Relaxed structures: LaBiO2Te

In LaBiO2Te, a fraction x of the Bi atoms was replaced by Sb. Every composition used one cell of 10 atoms with 2 of these sites, and the atoms and the lattice relaxed.

LaBiO2Te (Fmm2), relaxed in PBEsol (VASP):
{"group": "Fmm2", "cell": {"a": 5.71, "b": 5.711, "c": 12.657}, "sites": [["Bi", "4a", 0, 0, 0.3095], ["La", "4a", 0, 0, 0.9999], ["O", "8b", 0.25, 0.25, 0.4017], ["Te", "4a", 0, 0, 0.6543]]}

LaBiO2Te (Fmm2), relaxed in r2SCAN (VASP):
{"group": "Fmm2", "cell": {"a": 5.762, "b": 5.764, "c": 12.833}, "sites": [["Bi", "4a", 0, 0, 0.3124], ["La", "4a", 0, 0, 0.9998], ["O", "8b", 0.25, 0.25, 0.4012], ["Te", "4a", 0, 0, 0.6525]]}

LaBiO2Te (started in Fmm2), relaxed in HSE06 (VASP):
{"group": "I4mm", "cell": {"a": 4.048, "c": 12.859}, "sites": [["Bi", "2a", 0, 0, 0.687], ["La", "2a", 0, 0, 0], ["O", "4b", 0, 0.5, 0.099], ["Te", "2a", 0, 0, 0.3477]]}

La2BiSbO4Te2 (Amm2), relaxed in r2SCAN (VASP):
{"group": "Amm2", "cell": {"a": 5.703, "b": 5.706, "c": 12.793}, "sites": [["Bi", "2b", 0.5, 0, 0.8065], ["La", "2a", 0, 0, 0.0053], ["La", "2b", 0.5, 0, 0.5007], ["O", "8f", 0.2406, 0.2406, 0.3991], ["Sb", "2a", 0, 0, 0.3237], ["Te", "2a", 0, 0, 0.6525], ["Te", "2b", 0.5, 0, 0.1492]]}

La2BiSbO4Te2 (Amm2), relaxed in TM (VASP):
{"group": "Amm2", "cell": {"a": 5.695, "b": 5.696, "c": 12.507}, "sites": [["Bi", "2b", 0.5, 0, 0.8044], ["La", "2a", 0, 0, 0.0071], ["La", "2b", 0.5, 0, 0.502], ["O", "8f", 0.2402, 0.2407, 0.3987], ["Sb", "2a", 0, 0, 0.3203], ["Te", "2a", 0, 0, 0.6542], ["Te", "2b", 0.5, 0, 0.1515]]}

La2BiSbO4Te2 (Amm2), relaxed in HSE06 (VASP):
{"group": "Amm2", "cell": {"a": 5.672, "b": 5.676, "c": 12.777}, "sites": [["Bi", "2b", 0.5, 0, 0.8073], ["La", "2a", 0, 0, 0.0053], ["La", "2b", 0.5, 0, 0.5008], ["O", "8f", 0.2414, 0.2415, 0.3989], ["Sb", "2a", 0, 0, 0.3235], ["Te", "2a", 0, 0, 0.6523], ["Te", "2b", 0.5, 0, 0.1495]]}

LaSbO2Te (I4mm), relaxed in PBEsol (VASP):
{"group": "I4mm", "cell": {"a": 3.969, "c": 12.407}, "sites": [["La", "2a", 0, 0, 0.9936], ["O", "4b", 0, 0.5, 0.1032], ["Sb", "2a", 0, 0, 0.6856], ["Te", "2a", 0, 0, 0.3471]]}

LaSbO2Te (I4mm), relaxed in r2SCAN (VASP):
{"group": "I4mm", "cell": {"a": 3.994, "c": 12.712}, "sites": [["La", "2a", 0, 0, 0.993], ["O", "4b", 0, 0.5, 0.1038], ["Sb", "2a", 0, 0, 0.681], ["Te", "2a", 0, 0, 0.3512]]}

LaSbO2Te (I4mm), relaxed in TM (VASP):
{"group": "I4mm", "cell": {"a": 3.987, "c": 12.358}, "sites": [["La", "2a", 0, 0, 0.0086], ["O", "4b", 0, 0.5, 0.3955], ["Sb", "2a", 0, 0, 0.3151], ["Te", "2a", 0, 0, 0.6523]]}

LaSbO2Te (I4mm), relaxed in HSE06 (VASP):
{"group": "I4mm", "cell": {"a": 3.975, "c": 12.7}, "sites": [["La", "2a", 0, 0, 0.9931], ["O", "4b", 0, 0.5, 0.1038], ["Sb", "2a", 0, 0, 0.6811], ["Te", "2a", 0, 0, 0.3511]]}
